Relaxed structures: MoSeTe

Sheets with different numbers of (001) layers were taken from layered MoSeTe, stacked as in the bulk. Indices refer to the conventional cell of the ordered crystal (Pm). Each sheet stands free in vacuum, and its atoms and in-plane lattice relaxed.

MoSeTe (Pm), relaxed in PBE+D3(BJ) (GPAW):
{"group": "Pm", "cell": {"a": 6.131, "b": 3.357, "c": 12.899, "beta": 92.56}, "sites": [["Mo", "1a", 0.0207, 0, 0.0075], ["Mo", "1a", 0.6055, 0, 0.5146], ["Mo", "1b", 0.3919, 0.5, 0.9943], ["Mo", "1b", 0.9794, 0.5, 0.5282], ["Se", "1a", 0.2738, 0, 0.8584], ["Se", "1a", 0.6426, 0, 0.0987], ["Se", "1a", 0.8855, 0, 0.6635], ["Se", "1b", 0.3781, 0.5, 0.6207], ["Te", "1a", 0.2118, 0, 0.4035], ["Te", "1b", 0.1431, 0.5, 0.162], ["Te", "1b", 0.701, 0.5, 0.3594], ["Te", "1b", 0.7666, 0.5, 0.88]]}

A sheet of MoSeTe (Pm), 1 layer, relaxed in PBE+D3(BJ) (GPAW):
6
Lattice="3.3235 0 0 0 6.0829 0 0 0 16.9226" pbc="T T F"
Te 1.662 0.784 6.484
Se 0 3.858 7.286
Mo 0 0.124 8.493
Mo 1.662 2.398 8.669
Te 1.662 4.742 10.201
Se 0 1.741 10.429

A sheet of MoSeTe (Pm), 2 layers, relaxed in PBE+D3(BJ) (GPAW):
12
Lattice="3.3424 0 0 0 6.1154 0 0 0 23.3792" pbc="T T F"
Te 1.671 0.81 6.474
Se 0 3.899 7.287
Mo 0 0.153 8.479
Mo 1.671 2.428 8.654
Te 1.671 4.786 10.132
Se 0 1.782 10.41
Se 0 5.61 12.968
Se 1.671 2.517 13.505
Mo 1.671 0.148 14.716
Mo 0 3.966 14.883
Te 0 1.633 16.393
Te 1.671 4.647 16.87
